Relaxed structures: Au7Al5

In Au7Al5, one Al atom in 15 (12-fold site) was replaced by Si, Hg or Tl. All runs used one cell of 36 atoms, in which the atoms and the lattice relaxed.

Au7Al5 (C2/m), relaxed in r2SCAN:
{"group": "C2/m", "cell": {"a": 13.455, "b": 3.297, "c": 10.548, "beta": 121.17}, "sites": [["Al", "2d", 0, 0.5, 0.5], ["Al", "4i", 0.1497, 0.5, 0.9797], ["Al", "4i", 0.2018, 0, 0.2478], ["Au", "2a", 0, 0, 0], ["Au", "4i", 0.0464, 0.5, 0.273], ["Au", "4i", 0.1525, 0, 0.7817], ["Au", "4i", 0.1733, 0, 0.5308]]}

Au7Al5 (C2/m), relaxed in PBEsol:
{"group": "C2/m", "cell": {"a": 13.49, "b": 3.262, "c": 10.383, "beta": 120.78}, "sites": [["Al", "2d", 0, 0.5, 0.5], ["Al", "4i", 0.1531, 0.5, 0.9828], ["Al", "4i", 0.2029, 0, 0.2528], ["Au", "2a", 0, 0, 0], ["Au", "4i", 0.043, 0.5, 0.2646], ["Au", "4i", 0.1504, 0, 0.7758], ["Au", "4i", 0.1699, 0, 0.5215]]}

Au7Al5 (C2/m), relaxed in r2SCAN+D3(BJ)-ATM:
{"group": "C2/m", "cell": {"a": 13.451, "b": 3.272, "c": 10.488, "beta": 121.09}, "sites": [["Al", "2d", 0, 0.5, 0.5], ["Al", "4i", 0.151, 0.5, 0.981], ["Al", "4i", 0.2024, 0, 0.2487], ["Au", "2a", 0, 0, 0], ["Au", "4i", 0.0459, 0.5, 0.2701], ["Au", "4i", 0.1515, 0, 0.7798], ["Au", "4i", 0.1723, 0, 0.5283]]}

Au7Al5 (C2/m), relaxed in HSE06:
{"group": "C2/m", "cell": {"a": 13.614, "b": 3.262, "c": 10.493, "beta": 121.32}, "sites": [["Al", "2d", 0, 0.5, 0.5], ["Al", "4i", 0.1533, 0.5, 0.9825], ["Al", "4i", 0.204, 0, 0.2499], ["Au", "2a", 0, 0, 0], ["Au", "4i", 0.0447, 0.5, 0.2651], ["Au", "4i", 0.1489, 0, 0.7751], ["Au", "4i", 0.1719, 0, 0.5248]]}

Si substituting for Al (12-fold site) in Au7Al5 (C2/m), 1 in 15, relaxed in r2SCAN:
36
Lattice="6.5426 -5.1169 0.0474 -6.5426 -5.1169 -0.0474 -0.9035 -5.1169 -9.0589" pbc="T T T"
Au -0.98 -11.884 -8.972
Au -0.98 -8.584 -8.972
Al -2.878 -6.674 -8.89
Si -3.028 -10.234 -8.766
Al 3.665 -8.677 -8.842
Au -4.052 -8.412 -7.181
Au 2.491 -6.938 -7.134
Au 2.428 -10.234 -7.049
Al 0.517 -5.117 -6.97
Al 0.351 -11.966 -6.757
Al 0.351 -8.501 -6.757
Au 4.813 -8.613 -6.489
Au -1.729 -6.737 -6.536
Au -1.901 -10.234 -6.432
Au -5.762 -8.666 -4.931
Au 0.78 -6.685 -4.883
Au 0.665 -10.234 -4.833
Al -3.774 -6.845 -4.679
Al 2.768 -8.505 -4.631
Al 2.904 -5.117 -4.342
Au -1.602 -8.407 -4.218
Au 4.941 -6.943 -4.17
Au -1.787 -5.117 -4.129
Au -5.566 -6.908 -2.661
Au 0.977 -8.443 -2.613
Au 0.759 -5.117 -2.477
Al -1.143 -10.234 -2.39
Al -1.382 -6.806 -2.152
Al -1.382 -3.428 -2.152
Au -3.324 -8.649 -1.992
Au 3.219 -6.701 -1.944
Au -3.454 -5.117 -1.828
Al 2.029 -8.311 -0.212
Au -6.405 -5.117 -0.211
Al 1.998 -5.117 -0.156
Al 2.029 -1.923 -0.212

Si substituting for Al (12-fold site) in Au7Al5 (C2/m), 1 in 15, relaxed in PBEsol:
36
Lattice="6.6921 -4.9344 0.2026 -6.6921 -4.9344 -0.2026 -1.1398 -4.9344 -8.9585" pbc="T T T"
Au -1.173 -11.494 -8.94
Au -1.173 -8.244 -8.94
Al -3.269 -6.527 -8.875
Si -3.31 -9.869 -8.833
Al 3.423 -8.276 -8.672
Au -4.396 -8.19 -7.093
Au 2.266 -9.869 -6.86
Au 2.296 -6.613 -6.891
Al 0.2 -4.934 -6.682
Al 0.144 -11.511 -6.645
Au -2.09 -9.869 -6.601
Al 0.144 -8.227 -6.645
Au -2.04 -6.54 -6.611
Au 4.652 -8.263 -6.408
Au -6.045 -8.241 -4.86
Au 0.647 -6.562 -4.658
Au 0.628 -9.869 -4.625
Al -3.909 -6.578 -4.59
Al 2.784 -8.225 -4.387
Au -1.74 -8.206 -4.335
Au -1.748 -4.934 -4.277
Al 2.798 -4.934 -4.334
Au 4.952 -6.597 -4.132
Au -5.777 -6.604 -2.56
Au 0.915 -8.199 -2.358
Al -1.277 -9.869 -2.324
Al -1.319 -6.589 -2.28
Au 0.882 -4.934 -2.345
Al -1.319 -3.28 -2.28
Au -3.419 -8.237 -2.109
Au -3.445 -4.934 -2.07
Au 3.273 -6.567 -1.906
Au -6.656 -4.934 -0.228
Al 2.122 -8.162 -0.093
Al 2.116 -4.934 -0.093
Al 2.122 -1.707 -0.093

Si substituting for Al (12-fold site) in Au7Al5 (C2/m), 1 in 15, relaxed in r2SCAN+D3(BJ)-ATM:
36
Lattice="6.5479 -5.0719 0.0763 -6.5479 -5.0719 -0.0763 -0.9446 -5.0719 -9.002" pbc="T T T"
Au -1.013 -11.794 -8.932
Au -1.013 -8.494 -8.932
Al -2.945 -6.618 -8.858
Al 3.603 -8.598 -8.781
Si -3.074 -10.144 -8.742
Au -4.086 -8.334 -7.126
Au 2.391 -10.144 -6.969
Au 2.462 -6.882 -7.05
Al 0.499 -5.072 -6.902
Al 0.314 -11.85 -6.706
Al 0.314 -8.437 -6.706
Au 4.79 -8.55 -6.46
Au -1.758 -6.666 -6.537
Au -1.915 -10.144 -6.446
Au -5.804 -8.576 -4.902
Au 0.651 -10.144 -4.759
Au 0.744 -6.64 -4.826
Al 2.757 -8.435 -4.554
Al -3.791 -6.781 -4.63
Al 2.875 -5.072 -4.333
Au -1.623 -8.345 -4.232
Au 4.925 -6.871 -4.156
Au -1.771 -5.072 -4.134
Au -5.606 -6.853 -2.62
Au 0.942 -8.363 -2.544
Al -1.166 -10.144 -2.369
Au 0.76 -5.072 -2.431
Al -1.386 -6.756 -2.161
Al -1.386 -3.388 -2.161
Au -3.339 -8.564 -2.016
Au 3.209 -6.652 -1.939
Au -3.454 -5.072 -1.871
Al 2.052 -8.258 -0.185
Au -6.421 -5.072 -0.211
Al 2.052 -1.886 -0.185
Al 2.009 -5.072 -0.133

Si substituting for Al (12-fold site) in Au7Al5 (C2/m), 1 in 15, relaxed in HSE06:
36
Lattice="6.7716 -4.9138 0.1676 -6.7716 -4.9138 -0.1676 -1.1019 -4.9138 -9.002" pbc="T T T"
Au -1.127 -11.447 -8.985
Au -1.127 -8.208 -8.985
Si -3.304 -9.828 -8.862
Al -3.259 -6.502 -8.902
Al 3.513 -8.239 -8.734
Au -4.396 -8.155 -7.091
Au 2.35 -9.828 -6.894
Au 2.376 -6.587 -6.923
Al 0.27 -4.914 -6.752
Al 0.218 -11.462 -6.713
Al 0.218 -8.193 -6.713
Au -2.057 -9.828 -6.627
Au -2.003 -6.517 -6.636
Au 4.769 -8.225 -6.468
Au -6.117 -8.208 -4.883
Au 0.631 -9.828 -4.69
Au 0.655 -6.534 -4.715
Al -3.941 -6.554 -4.599
Al 2.83 -8.188 -4.431
Al 2.844 -4.914 -4.37
Au -1.75 -8.173 -4.321
Au -1.757 -4.914 -4.268
Au 5.022 -6.568 -4.154
Au -5.837 -6.569 -2.551
Au 0.935 -8.172 -2.384
Au 0.903 -4.914 -2.366
Al -1.306 -9.828 -2.306
Al -1.338 -6.559 -2.264
Al -1.338 -3.268 -2.264
Au -3.454 -8.195 -2.1
Au -3.478 -4.914 -2.068
Au 3.318 -6.546 -1.933
Au -6.734 -4.914 -0.192
Al 2.157 -8.127 -0.102
Al 2.156 -4.914 -0.104
Al 2.157 -1.7 -0.102

Hg substituting for Al (12-fold site) in Au7Al5 (C2/m), 1 in 15, relaxed in r2SCAN:
36
Lattice="6.6277 -5.07 -0.0036 -6.6277 -5.07 0.0036 -0.8438 -5.07 -9.1151" pbc="T T T"
Hg -2.835 -10.14 -8.909
Al 3.727 -8.562 -8.9
Al -2.901 -6.648 -8.896
Au 2.499 -10.14 -7.101
Au -4.077 -8.228 -7.109
Au 2.55 -6.982 -7.113
Al 0.646 -5.07 -7.004
Al 0.356 -11.824 -6.844
Al 0.356 -8.456 -6.844
Au 4.949 -8.52 -6.577
Au -1.679 -6.69 -6.573
Au -1.866 -10.14 -6.325
Au 0.721 -10.14 -4.861
Au -5.812 -8.552 -4.929
Au 0.815 -6.658 -4.933
Al 2.849 -8.478 -4.623
Al -3.778 -6.732 -4.619
Al 2.914 -5.07 -4.361
Au -1.665 -8.326 -4.193
Au 4.963 -6.884 -4.196
Au -1.603 -5.07 -4.2
Au 0.875 -8.336 -2.613
Au -5.753 -6.874 -2.609
Au 0.811 -5.07 -2.497
Al -1.2 -10.14 -2.325
Al -1.406 -6.748 -2.169
Au -3.537 -5.07 -2.199
Al -1.406 -3.392 -2.169
Au -3.4 -8.551 -1.934
Au 3.228 -6.659 -1.938
Al 2.203 -8.496 -0.277
Al -4.424 -6.714 -0.274
Au -6.563 -5.07 -0.057
Al 1.963 -5.07 -0.141
Au 0.122 -6.961 -0.042
Au 0.122 -3.179 -0.042

Hg substituting for Al (12-fold site) in Au7Al5 (C2/m), 1 in 15, relaxed in PBEsol:
36
Lattice="6.6428 -5.0139 0.0542 -6.6428 -5.0139 -0.0542 -0.9251 -5.0139 -8.9726" pbc="T T T"
Au -0.844 -11.831 -8.952
Au -0.844 -8.224 -8.952
Hg -3.054 -10.028 -8.859
Al 3.629 -8.469 -8.757
Al -3.014 -6.572 -8.811
Au -4.125 -8.142 -6.966
Au 2.458 -10.028 -6.894
Au 2.518 -6.9 -6.912
Al 0.591 -5.014 -6.865
Al 0.319 -11.686 -6.671
Al 0.319 -8.37 -6.671
Au -1.717 -6.594 -6.559
Au 4.926 -8.448 -6.505
Au -1.882 -10.028 -6.374
Au -5.884 -8.467 -4.829
Au 0.759 -6.575 -4.775
Au 0.689 -10.028 -4.673
Al 2.832 -8.349 -4.491
Al -3.811 -6.693 -4.545
Al 2.909 -5.014 -4.369
Au -1.643 -8.24 -4.223
Au 5 -6.802 -4.169
Au -1.621 -5.014 -4.198
Au 0.825 -8.211 -2.462
Au -5.817 -6.831 -2.516
Au 0.754 -5.014 -2.36
Al -1.215 -10.028 -2.332
Au -3.614 -5.014 -2.28
Al -1.441 -6.67 -2.165
Al -1.441 -3.358 -2.165
Au -3.424 -8.468 -2.023
Au 3.219 -6.574 -1.969
Al -4.444 -6.698 -0.279
Al 2.199 -8.344 -0.225
Au -6.571 -5.014 -0.126
Al 2.022 -5.014 -0.099

Hg substituting for Al (12-fold site) in Au7Al5 (C2/m), 1 in 15, relaxed in r2SCAN+D3(BJ)-ATM:
36
Lattice="6.6283 -5.0308 0.0107 -6.6283 -5.0308 -0.0107 -0.8634 -5.0308 -9.058" pbc="T T T"
Hg -2.895 -10.062 -8.886
Al 3.698 -8.499 -8.85
Al -2.931 -6.593 -8.861
Au -4.084 -8.163 -7.055
Au 2.496 -10.062 -7.022
Au 2.544 -6.929 -7.044
Al 0.639 -5.031 -6.957
Al 0.357 -11.728 -6.784
Al 0.357 -8.395 -6.784
Au 4.956 -8.457 -6.559
Au -1.672 -6.635 -6.569
Au -1.868 -10.062 -6.33
Au -5.821 -8.491 -4.887
Au 0.807 -6.602 -4.876
Au 0.703 -10.062 -4.797
Al 2.842 -8.407 -4.58
Al -3.786 -6.685 -4.59
Al 2.916 -5.031 -4.35
Au -1.659 -8.257 -4.195
Au 4.969 -6.836 -4.185
Au -1.606 -5.031 -4.199
Au 0.851 -8.263 -2.558
Au -5.777 -6.83 -2.569
Au 0.784 -5.031 -2.442
Al -1.213 -10.062 -2.323
Al -1.42 -6.694 -2.158
Au -3.559 -5.031 -2.227
Al -1.42 -3.368 -2.158
Au -3.408 -8.486 -1.956
Au 3.22 -6.606 -1.946
Al 2.201 -8.417 -0.261
Al -4.427 -6.675 -0.272
Au -6.563 -5.031 -0.077
Al 1.981 -5.031 -0.122
Au 0.112 -6.889 -0.018
Au 0.112 -3.173 -0.018

Hg substituting for Al (12-fold site) in Au7Al5 (C2/m), 1 in 15, relaxed in HSE06:
36
Lattice="6.7605 -4.9726 0.068 -6.7605 -4.9726 -0.068 -0.9591 -4.9726 -9.0062" pbc="T T T"
Au -0.877 -11.695 -8.976
Au -0.877 -8.195 -8.976
Hg -3.171 -9.945 -8.924
Al -3.105 -6.54 -8.864
Al 3.656 -8.378 -8.796
Au -4.233 -8.089 -6.982
Au 2.507 -9.945 -6.91
Au 2.527 -6.828 -6.914
Al 0.555 -4.973 -6.865
Al 0.342 -11.59 -6.707
Al 0.342 -8.301 -6.707
Au 4.99 -8.342 -6.551
Au -1.77 -6.576 -6.619
Au -1.911 -9.945 -6.45
Au -5.992 -8.381 -4.832
Au 0.769 -6.536 -4.764
Au 0.708 -9.945 -4.702
Al -3.865 -6.644 -4.561
Al -3.801 -9.945 -4.475
Al 2.896 -8.274 -4.493
Au -1.661 -8.193 -4.242
Au 5.1 -6.725 -4.174
Au -1.63 -4.973 -4.245
Au -5.948 -6.736 -2.489
Au 0.813 -8.182 -2.421
Al -1.297 -9.945 -2.303
Au -3.665 -4.973 -2.342
Au 0.777 -4.973 -2.329
Al -1.453 -6.613 -2.19
Al -1.453 -3.332 -2.19
Au -3.493 -8.361 -2.059
Au 3.267 -6.556 -1.991
Al -4.543 -6.638 -0.266
Al 2.217 -8.28 -0.198
Au -6.713 -4.973 -0.116
Al 2.107 -4.973 -0.094

Tl substituting for Al (12-fold site) in Au7Al5 (C2/m), 1 in 15, relaxed in r2SCAN:
36
Lattice="6.603 -5.0927 -0.0402 -6.603 -5.0927 0.0402 -0.7852 -5.0927 -9.2345" pbc="T T T"
Al 3.763 -8.599 -9.012
Al -2.84 -6.679 -8.972
Tl -2.6 -10.185 -8.905
Au 2.481 -10.185 -7.288
Au -4.054 -8.237 -7.18
Au 2.549 -7.041 -7.22
Al 0.678 -5.093 -7.085
Al 0.311 -11.865 -6.985
Al 0.312 -8.506 -6.985
Au 4.926 -8.578 -6.636
Au -1.677 -6.7 -6.595
Au -1.781 -10.185 -6.281
Au 0.817 -10.185 -4.99
Au -5.786 -8.553 -4.999
Au 0.817 -6.725 -5.039
Al 2.864 -8.513 -4.702
Al -3.739 -6.765 -4.662
Al 2.888 -5.093 -4.433
Au -1.668 -8.377 -4.194
Au 4.935 -6.902 -4.234
Au -1.605 -5.093 -4.21
Au 0.913 -8.443 -2.711
Au -5.69 -6.835 -2.671
Au 0.871 -5.093 -2.629
Al -1.231 -10.185 -2.296
Al -1.321 -6.802 -2.229
Al -1.321 -3.384 -2.229
Au -3.433 -5.093 -2.118
Au -3.383 -8.544 -1.904
Au 3.22 -6.734 -1.944
Al 2.219 -8.585 -0.291
Al -4.384 -6.693 -0.25
Al 1.913 -5.093 -0.217
Au 0.167 -7.089 -0.128
Au 0.167 -3.097 -0.128
Au -6.552 -5.093 0.003

Tl substituting for Al (12-fold site) in Au7Al5 (C2/m), 1 in 15, relaxed in PBEsol:
36
Lattice="6.6067 -5.047 -0.001 -6.6067 -5.047 0.001 -0.8395 -5.047 -9.0862" pbc="T T T"
Al 3.679 -8.526 -8.865
Al -2.928 -6.615 -8.864
Tl -2.738 -10.094 -8.848
Au 2.456 -10.094 -7.065
Au -4.065 -8.183 -7.013
Au 2.542 -6.958 -7.014
Al 0.639 -5.047 -6.94
Al 0.307 -11.765 -6.833
Al 0.307 -8.423 -6.833
Au 4.922 -8.523 -6.571
Au -1.685 -6.618 -6.57
Au -1.847 -10.094 -6.278
Au -5.848 -8.471 -4.886
Au 0.759 -6.67 -4.887
Au 0.711 -10.094 -4.84
Al 2.839 -8.443 -4.581
Al -3.768 -6.698 -4.58
Al 2.857 -5.047 -4.4
Au -1.649 -8.292 -4.21
Au 4.957 -6.849 -4.211
Au -1.595 -5.047 -4.195
Au 0.897 -8.362 -2.589
Au -5.71 -6.779 -2.588
Au 0.839 -5.047 -2.515
Al -1.227 -10.094 -2.312
Al -1.335 -6.749 -2.215
Au -3.47 -5.047 -2.173
Al -1.335 -3.345 -2.215
Au -3.393 -8.482 -1.974
Au 3.214 -6.659 -1.975
Al 2.226 -8.462 -0.25
Al -4.381 -6.679 -0.249
Al 1.941 -5.047 -0.165
Au 0.136 -7.001 -0.083
Au 0.136 -3.093 -0.083
Au -6.547 -5.047 -0.05

Tl substituting for Al (12-fold site) in Au7Al5 (C2/m), 1 in 15, relaxed in r2SCAN+D3(BJ)-ATM:
36
Lattice="6.6052 -5.0626 -0.0253 -6.6052 -5.0626 0.0253 -0.8058 -5.0626 -9.1481" pbc="T T T"
Tl -2.667 -10.125 -8.864
Al 3.73 -8.556 -8.936
Al -2.876 -6.632 -8.911
Au 2.481 -10.125 -7.172
Au -4.057 -8.191 -7.098
Au 2.548 -6.996 -7.123
Al 0.671 -5.063 -7.013
Al 0.327 -11.797 -6.898
Al 0.327 -8.454 -6.898
Au 4.941 -8.529 -6.606
Au -1.664 -6.659 -6.58
Au -1.812 -10.125 -6.269
Au 0.806 -6.679 -4.959
Au 0.767 -10.125 -4.912
Au -5.799 -8.509 -4.934
Al 2.854 -8.471 -4.645
Al -3.752 -6.717 -4.62
Al 2.885 -5.063 -4.391
Au -1.66 -8.317 -4.192
Au 4.945 -6.871 -4.217
Au -1.603 -5.063 -4.2
Au 0.9 -8.389 -2.648
Au -5.705 -6.799 -2.623
Au 0.845 -5.063 -2.559
Al -1.235 -10.125 -2.301
Al -1.334 -6.765 -2.213
Al -1.334 -3.36 -2.213
Au -3.452 -5.063 -2.139
Au 3.216 -6.686 -1.952
Au -3.389 -8.502 -1.927
Al 2.215 -8.513 -0.275
Al -4.39 -6.675 -0.249
Al 1.924 -5.063 -0.185
Au 0.15 -7.031 -0.097
Au 0.15 -3.094 -0.097
Au -6.551 -5.063 -0.021

Tl substituting for Al (12-fold site) in Au7Al5 (C2/m), 1 in 15, relaxed in HSE06:
36
Lattice="6.7118 -5.0373 -0.0082 -6.7118 -5.0373 0.0082 -0.842 -5.0373 -9.0858" pbc="T T T"
Tl -2.851 -10.075 -8.869
Al 3.736 -8.5 -8.888
Al -2.976 -6.612 -8.88
Au 2.542 -10.075 -7.05
Au -4.124 -8.171 -6.987
Au 2.588 -6.941 -6.995
Al 0.656 -5.037 -6.945
Al 0.375 -11.743 -6.836
Al 0.375 -8.406 -6.836
Au 5.025 -8.477 -6.61
Au -1.686 -6.635 -6.602
Au -1.852 -10.075 -6.318
Au 0.734 -10.075 -4.855
Au -5.94 -8.461 -4.87
Au 0.772 -6.651 -4.878
Al 2.898 -8.416 -4.568
Al -3.814 -6.696 -4.56
Al 2.915 -5.037 -4.427
Au -1.651 -8.29 -4.21
Au 5.061 -6.822 -4.219
Au -1.609 -5.037 -4.207
Au 0.895 -8.363 -2.56
Au -5.817 -6.749 -2.552
Au 0.863 -5.037 -2.481
Al -1.283 -10.075 -2.29
Al -1.352 -6.736 -2.219
Au -3.532 -5.037 -2.203
Al -1.352 -3.338 -2.219
Au -3.447 -8.444 -1.998
Au 3.265 -6.668 -2.006
Al 2.227 -8.42 -0.236
Al -4.485 -6.692 -0.228
Al 2.02 -5.037 -0.156
Au 0.12 -6.937 -0.059
Au 0.12 -3.138 -0.059
Au -6.664 -5.037 -0.036
